Tetragonal Ga7P2As2Sb3 from first principles

This crystal was built from In7P2As2Sb3 (I-4m2; itself made from InAs by substitution) by replacing In by Ga.

Method
The geometry is from r2SCAN (our DFT code, 500 eV cutoff) under symmetry constraints. Single-point runs followed with G0W0@HSE06 (VASP).

Computing times, on virtual CPUs of a shared AMD EPYC server
Method | k-points | One run
r2SCAN (our DFT code) | 6×6×6 | 2.1 min on 1 CPU
SCAN+rVV10 (VASP) | 6×6×6 | not given
SCAN (VASP) | 6×6×6 | not given
LC-ωPBE+SOC (our DFT code) | 4×4×4 | 10 min on 16 CPUs
HSE06 (our DFT code) | 4×4×4 | 1.7 min on 4 CPUs
G0W0@HSE06 (VASP) | 2×2×2 | not given
One run is the wall time to compute the 14-atom cell from scratch, at fixed geometry with those k-points, plus any analysis of its bands, orbitals and charges, which differs between methods. Semilocal runs correct the energies, forces and stresses of HSE06 (our DFT code) for a coarse k-mesh, and a single run's time leaves them out.

The G0W0@HSE06 gap is rough, as its basis and k-mesh aren't fully converged. Spin-orbit coupling is left out of the properties listed below, though the crystal holds Sb. The formation energy's elemental references include orthorhombic P. For the thermal conductivity, force constants were fitted to randomly displaced supercells, with k-meshes of their own, for the phonons' Boltzmann equation with three-phonon, four-phonon and isotope scattering. The crystal is perfect, ordered and at its 0 K volume, and conduction and scattering by electrons are left out. With r2SCAN or PBEsol, half of about 90 measured crystals came within a fifth and nine in ten within a factor of 2, not counting the softest and most anharmonic, for which no value is given. Where a gap was too narrow for Born charges, long-range dipole forces are left out, which in tests changed a value by up to about 10%. A random alloy can conduct several times less than an ordered one, and tens of times less if its masses differ widely. A learned potential lacks long-range dipole forces, and is typically 10 to 25% from DFT.

Structure
The crystal is tetragonal, I-4m2 (No. 119), with a = 4.108 Å, c = 40.597 Å. Its sites are P 4e (0, 0, 0.2184); As 4e (0, 0, 0.0736); Ga 4f (1/2, 0, 0.0394), 4f (0, 1/2, 0.1079), 4f (1/2, 0, 0.1866), 2c (0, 1/2, 1/4); Sb 2b (0, 0, 1/2), 4e (0, 0, 0.3528).

Properties
Band gap (eV): r2SCAN gives 0.47, G0W0@HSE06 gives 1.18
Formation energy (eV/atom): r2SCAN gives −0.323
Volume per atom (Å³): r2SCAN gives 24.47
Mean lattice thermal conductivity at 300 K (W/(m K)): r2SCAN gives 18.1

In r2SCAN the gap is direct. LC-ωPBE typically makes a semiconductor's gap 4.5 eV too wide. The hybrid LC-ωPBE+SOC in our DFT code disagrees on the band gap, giving 4.82 eV. PBEsol in our DFT code disagrees on the band gap, giving 0.07 eV. evGW@r2SCAN in the program VASP has no result, as it failed a test of convergence.

Stability
At 0 K, r2SCAN finds no imaginary vibration at the zone centre.